Relaxed structures: TiNiGe

Films of TiNiGe with (010) faces were cut to different thicknesses. Each has the bulk's composition, and bare surfaces. Indices refer to the conventional cell of the ordered crystal (Pnma). The in-plane lattice was held at the bulk's, and all atoms relaxed.

The (010) surface of TiNiGe (Pnma), 3.7 Å film, relaxed in PBEsol (VASP):
12
Lattice="7.076 0 0 0 6.1832 0 0 0 14.8526" pbc="T T F"
Ge 3.911 1.331 6.228
Ge 6.703 4.423 6.228
Ni 6.485 1.853 6.418
Ni 4.129 4.944 6.418
Ti 1.575 0.025 6.994
Ti 1.963 3.117 6.994
Ti 5.113 3.066 7.859
Ti 5.501 6.158 7.859
Ni 2.947 1.239 8.434
Ni 0.591 4.33 8.434
Ge 0.373 1.76 8.625
Ge 3.165 4.852 8.625

The (010) surface of TiNiGe (Pnma), 5.6 Å film, relaxed in PBEsol (VASP):
18
Lattice="7.076 0 0 0 6.1832 0 0 0 16.7051" pbc="T T F"
Ge 4.013 1.315 6.233
Ge 6.601 4.406 6.233
Ni 6.286 2.022 6.51
Ni 4.328 5.114 6.51
Ti 1.555 0.053 6.63
Ti 1.984 3.145 6.63
Ni 2.977 1.219 8.353
Ge 0.583 1.783 8.353
Ti 5 3.071 8.353
Ni 0.561 4.311 8.353
Ge 2.955 4.875 8.353
Ti 5.614 6.162 8.353
Ti 1.555 0.053 10.075
Ti 1.984 3.145 10.075
Ni 6.286 2.022 10.196
Ni 4.328 5.114 10.196
Ge 4.013 1.315 10.472
Ge 6.601 4.406 10.472

The (010) surface of TiNiGe (Pnma), 7.4 Å film, relaxed in PBEsol (VASP):
24
Lattice="7.076 0 0 0 6.1832 0 0 0 18.5577" pbc="T T F"
Ge 4.102 1.466 6.262
Ge 6.512 4.557 6.262
Ti 1.935 3.03 6.557
Ti 1.603 6.122 6.557
Ni 6.451 2.172 6.672
Ni 4.163 5.264 6.672
Ti 5.7 0.128 8.19
Ti 4.914 3.219 8.19
Ni 3.088 0.864 8.357
Ge 0.829 1.562 8.401
Ni 0.45 3.955 8.357
Ge 2.709 4.654 8.401
Ge 4.367 1.53 10.157
Ni 6.626 2.228 10.201
Ge 6.247 4.621 10.157
Ni 3.988 5.319 10.201
Ti 2.162 2.964 10.368
Ti 1.376 6.056 10.368
Ni 2.913 0.919 11.886
Ni 0.625 4.011 11.886
Ti 5.473 0.061 12.001
Ti 5.141 3.153 12.001
Ge 0.564 1.626 12.295
Ge 2.974 4.718 12.295
